Relaxed structures: InGaPAs

A uniaxial stress strained InGaPAs along [001]. Positive strain is tensile. Indices refer to the conventional cell of the ordered crystal (Pmm2). On the tetragonal axes of the simpler crystal in which P and As aren't told apart, [001] is of the type <001>. The atoms and the rest of the lattice relaxed, so that the only stress is the imposed one.

InGaPAs (Pmm2), relaxed in vdW-DF-C09 (SIESTA):
{"group": "Pmm2", "cell": {"a": 4.091, "b": 4.118, "c": 5.848}, "sites": [["As", "1b", 0, 0.5, 0.2297], ["Ga", "1a", 0, 0, 0.9925], ["In", "1d", 0.5, 0.5, 0.5087], ["P", "1c", 0.5, 0, 0.7691]]}

InGaPAs (Pmm2), -1.2% uniaxial strain along [001], relaxed in r2SCAN (VASP):
{"group": "Pmm2", "cell": {"a": 4.079, "b": 4.106, "c": 5.747}, "sites": [["As", "1b", 0, 0.5, 0.2287], ["Ga", "1a", 0, 0, 0.9924], ["In", "1d", 0.5, 0.5, 0.509], ["P", "1c", 0.5, 0, 0.77]]}

InGaPAs (Pmm2), -1.2% uniaxial strain along [001], relaxed in PBEsol (Quantum ESPRESSO):
{"group": "Pmm2", "cell": {"a": 4.068, "b": 4.096, "c": 5.724}, "sites": [["As", "1b", 0, 0.5, 0.2289], ["Ga", "1a", 0, 0, 0.9918], ["In", "1d", 0.5, 0.5, 0.5096], ["P", "1c", 0.5, 0, 0.7697]]}

InGaPAs (Pmm2), -1.2% uniaxial strain along [001], relaxed in LDA (GPAW):
{"group": "Pmm2", "cell": {"a": 4.047, "b": 4.066, "c": 5.676}, "sites": [["As", "1b", 0, 0.5, 0.2308], ["Ga", "1a", 0, 0, 0.9926], ["In", "1d", 0.5, 0.5, 0.5089], ["P", "1c", 0.5, 0, 0.7678]]}

InGaPAs (Pmm2), -1.2% uniaxial strain along [001], relaxed in vdW-DF-C09 (SIESTA):
{"group": "Pmm2", "cell": {"a": 4.108, "b": 4.135, "c": 5.778}, "sites": [["As", "1b", 0, 0.5, 0.2296], ["Ga", "1a", 0, 0, 0.9924], ["In", "1d", 0.5, 0.5, 0.5088], ["P", "1c", 0.5, 0, 0.7693]]}

InGaPAs (Pmm2), -2.4% uniaxial strain along [001], relaxed in r2SCAN (VASP):
{"group": "Pmm2", "cell": {"a": 4.097, "b": 4.124, "c": 5.677}, "sites": [["As", "1b", 0, 0.5, 0.2285], ["Ga", "1a", 0, 0, 0.9923], ["In", "1d", 0.5, 0.5, 0.5091], ["P", "1c", 0.5, 0, 0.7701]]}

InGaPAs (Pmm2), -2.4% uniaxial strain along [001], relaxed in PBEsol (Quantum ESPRESSO):
{"group": "Pmm2", "cell": {"a": 4.085, "b": 4.113, "c": 5.654}, "sites": [["As", "1b", 0, 0.5, 0.2287], ["Ga", "1a", 0, 0, 0.9917], ["In", "1d", 0.5, 0.5, 0.5097], ["P", "1c", 0.5, 0, 0.7699]]}

InGaPAs (Pmm2), -2.4% uniaxial strain along [001], relaxed in LDA (GPAW):
{"group": "Pmm2", "cell": {"a": 4.064, "b": 4.084, "c": 5.607}, "sites": [["As", "1b", 0, 0.5, 0.2306], ["Ga", "1a", 0, 0, 0.9925], ["In", "1d", 0.5, 0.5, 0.509], ["P", "1c", 0.5, 0, 0.7679]]}

InGaPAs (Pmm2), -2.4% uniaxial strain along [001], relaxed in vdW-DF-C09 (SIESTA):
{"group": "Pmm2", "cell": {"a": 4.126, "b": 4.152, "c": 5.708}, "sites": [["As", "1b", 0, 0.5, 0.2294], ["Ga", "1a", 0, 0, 0.9923], ["In", "1d", 0.5, 0.5, 0.509], ["P", "1c", 0.5, 0, 0.7694]]}

InGaPAs (Pmm2), -3.6% uniaxial strain along [001], relaxed in r2SCAN (VASP):
{"group": "Pmm2", "cell": {"a": 4.115, "b": 4.141, "c": 5.607}, "sites": [["As", "1b", 0, 0.5, 0.2283], ["Ga", "1a", 0, 0, 0.992], ["In", "1d", 0.5, 0.5, 0.5093], ["P", "1c", 0.5, 0, 0.7703]]}

InGaPAs (Pmm2), -3.6% uniaxial strain along [001], relaxed in PBEsol (Quantum ESPRESSO):
{"group": "Pmm2", "cell": {"a": 4.103, "b": 4.132, "c": 5.585}, "sites": [["As", "1b", 0, 0.5, 0.2284], ["Ga", "1a", 0, 0, 0.9916], ["In", "1d", 0.5, 0.5, 0.5099], ["P", "1c", 0.5, 0, 0.77]]}

InGaPAs (Pmm2), -3.6% uniaxial strain along [001], relaxed in LDA (GPAW):
{"group": "Pmm2", "cell": {"a": 4.082, "b": 4.102, "c": 5.538}, "sites": [["As", "1b", 0, 0.5, 0.2303], ["Ga", "1a", 0, 0, 0.9925], ["In", "1d", 0.5, 0.5, 0.5091], ["P", "1c", 0.5, 0, 0.7681]]}

InGaPAs (Pmm2), -3.6% uniaxial strain along [001], relaxed in vdW-DF-C09 (SIESTA):
{"group": "Pmm2", "cell": {"a": 4.143, "b": 4.172, "c": 5.637}, "sites": [["As", "1b", 0, 0.5, 0.229], ["Ga", "1a", 0, 0, 0.9923], ["In", "1d", 0.5, 0.5, 0.5092], ["P", "1c", 0.5, 0, 0.7695]]}

InGaPAs (Pmm2), -3.6% uniaxial strain along [001], other dimensions held, relaxed in r2SCAN (VASP):
{"group": "Pmm2", "cell": {"a": 4.063, "b": 4.089, "c": 5.607}, "sites": [["As", "1b", 0, 0.5, 0.2281], ["Ga", "1a", 0, 0, 0.992], ["In", "1d", 0.5, 0.5, 0.5093], ["P", "1c", 0.5, 0, 0.7706]]}

InGaPAs (Pmm2), -3.6% uniaxial strain along [001], other dimensions held, relaxed in PBEsol (Quantum ESPRESSO):
{"group": "Pmm2", "cell": {"a": 4.051, "b": 4.078, "c": 5.585}, "sites": [["As", "1b", 0, 0.5, 0.2282], ["Ga", "1a", 0, 0, 0.9916], ["In", "1d", 0.5, 0.5, 0.5099], ["P", "1c", 0.5, 0, 0.7704]]}

InGaPAs (Pmm2), -3.6% uniaxial strain along [001], other dimensions held, relaxed in LDA (GPAW):
{"group": "Pmm2", "cell": {"a": 4.03, "b": 4.049, "c": 5.538}, "sites": [["As", "1b", 0, 0.5, 0.2302], ["Ga", "1a", 0, 0, 0.9924], ["In", "1d", 0.5, 0.5, 0.5091], ["P", "1c", 0.5, 0, 0.7682]]}

InGaPAs (Pmm2), -3.6% uniaxial strain along [001], other dimensions held, relaxed in vdW-DF-C09 (SIESTA):
{"group": "Pmm2", "cell": {"a": 4.091, "b": 4.118, "c": 5.637}, "sites": [["As", "1b", 0, 0.5, 0.2289], ["Ga", "1a", 0, 0, 0.9921], ["In", "1d", 0.5, 0.5, 0.5092], ["P", "1c", 0.5, 0, 0.7698]]}
